Relaxed structures: MnCoPdNi

Biaxial strain was applied to MnCoPdNi in the (100) plane. Positive strain is tensile. Indices refer to the conventional cell of the ordered crystal (Pmm2). The atoms and the rest of the lattice relaxed, so that the only stress is the imposed one.

MnCoPdNi (Pmm2), +0.75% biaxial strain in the (100) plane, spin-polarized, relaxed in PBEsol:
{"group": "Pmm2", "cell": {"a": 2.622, "b": 3.586, "c": 5.242}, "sites": [["Co", "1a", 0, 0, 0.4787], ["Mn", "1a", 0, 0, 0.0159], ["Ni", "1d", 0.5, 0.5, 0.2602], ["Pd", "1d", 0.5, 0.5, 0.7452]]}

MnCoPdNi (Pmm2), +1.5% biaxial strain in the (100) plane, spin-polarized, relaxed in PBEsol:
{"group": "Pmm2", "cell": {"a": 2.611, "b": 3.613, "c": 5.281}, "sites": [["Co", "1a", 0, 0, 0.478], ["Mn", "1a", 0, 0, 0.016], ["Ni", "1d", 0.5, 0.5, 0.2609], ["Pd", "1d", 0.5, 0.5, 0.7451]]}

MnCoPdNi (Pmm2), +2.25% biaxial strain in the (100) plane, spin-polarized, relaxed in PBEsol:
{"group": "Pmm2", "cell": {"a": 2.6, "b": 3.64, "c": 5.32}, "sites": [["Co", "1a", 0, 0, 0.4773], ["Mn", "1a", 0, 0, 0.0162], ["Ni", "1d", 0.5, 0.5, 0.2616], ["Pd", "1d", 0.5, 0.5, 0.7449]]}

MnCoPdNi (Pmm2), +2.25% biaxial strain in the (100) plane, other dimensions held, spin-polarized, relaxed in PBEsol:
{"group": "Pmm2", "cell": {"a": 2.635, "b": 3.64, "c": 5.32}, "sites": [["Co", "1a", 0, 0, 0.4775], ["Mn", "1a", 0, 0, 0.0158], ["Ni", "1d", 0.5, 0.5, 0.2617], ["Pd", "1d", 0.5, 0.5, 0.7449]]}
